Crystal record: ErMn2F8 (I-42m)

The starting structure is that of TbCd2F8 (I-4), with Tb replaced by Er, and Cd replaced by Mn.

Method
VASP relaxed the atoms and the lattice in PBE+U, with PBE PAW potentials (F, Mn_pv, Er_3), a 520 eV cutoff, Gaussian smearing of 0.05 eV, U = 3.9 eV on Mn d and 6×6×6 k-points along the computed cell's own vectors. r2SCAN was run once at that geometry, with no U, from the same starting spins. The spins are collinear and spin–orbit coupling is left out, so no moment has an orbital part. An atom's moment is the part within a sphere round it, so the atoms' moments needn't add up to the cell's. In a test, such moments on V to Ni lay typically 0.2 to 0.4 μB from measured ordered moments. In a test, a search of spin orders like the one below ended with antiparallel spins for three in four known antiferromagnets, and with parallel ones for seven in eight ferromagnets.

Computing times, on virtual CPUs of a shared Intel Xeon server
Method | k-points | Work | Runs | Total CPU time
PBE+U (VASP) | 6×6×6 | 1 cell of 11 atoms, relaxed | 8 | 3.5 h
r2SCAN (VASP) | 6×6×6 | 1 cell of 11 atoms, fixed geometry | 1 | 79 min
A total includes any relaxation, mostly from another method's geometry, and further runs for band edges, spin states, other properties or references, whose cells and meshes can differ.

A machine-learned potential finds that the relaxed structure, once disturbed, distorts and gains about 9 meV per atom or more. The 4f electrons of Er are frozen in the core, as in Er³⁺, so no computed moment includes theirs. By Hund's rules the free ion has 9 μB, from spin and orbit together, and a crystal's field can lower that. In a metal, r2SCAN tends to overstate moments. The PBE+U formation energy is against the pure elements, each relaxed by the same method but with no U on Mn. It includes the fitted corrections of Wang et al. (2021) that the Materials Project uses: −0.462 eV for each F and −1.668 eV for each Mn. In a test on known compounds, such values lay typically 0.05 eV per atom from measured enthalpies, and over 0.18 in one case of ten. It doesn't show whether the crystal is stable against other compounds.

Results
Net spin moment of the 11-atom cell, without the 4f electrons of Er: PBE+U gives 0.00 μB, r2SCAN gives 0.00 μB
Formation energy: PBE+U gives −3.404 eV/atom
Volume: PBE+U gives 12.76 Å³ per atom

In PBE+U the state given has antiparallel spins that cancel, and no gap or one of under 0.1 eV. Its spins started with sizes of 5 μB on Mn. The crystal was first relaxed from a start with parallel spins, and two other patterns of signs were then tried at that geometry. The lower lay 2 meV per atom of Mn below the first state, so it was relaxed in its turn and is the one given. The first had parallel spins, with a net moment of 9.00 μB for this cell. So small a difference leaves the true order open. The relaxation kept the symmetry of the atoms and their starting spins. Any distortions of under 0.02 Å were then averaged out. The crystal started in the space group I-4 and ended in I-42m. That change may belong to this one state at 0 K, and need not be seen in a sample.

Structure
The crystal is tetragonal (I-42m). Its 11-atom cell in JSON:
{"lattice_angstrom": [[-2.5178, 2.5178, 5.5335], [2.5178, -2.5178, 5.5335], [2.5178, 2.5178, -5.5335]], "species": ["F", "F", "F", "F", "F", "F", "F", "F", "Mn", "Mn", "Er"], "fractional": [[0.2847, 0.855, 0.0], [0.7153, 0.7153, 0.5703], [0.145, 0.145, 0.4297], [0.8661, 0.8661, 0.3734], [0.5073, 0.1339, 0.0], [0.1339, 0.5073, 0.0], [0.4927, 0.4927, 0.6266], [0.855, 0.2847, 0.0], [0.1825, 0.1825, 0.0], [0.8175, 0.8175, 0.0], [0.5, 0.5, 0.0]]}

Spin moments in μB, without the 4f electrons of Er, in the same order of atoms:
PBE+U: 0.00 0.00 0.00 0.03 −0.03 −0.03 0.03 0.00 4.31 −4.31 0.00
r2SCAN: 0.02 −0.02 −0.02 0.02 −0.02 −0.02 0.02 0.02 4.20 −4.20 0.00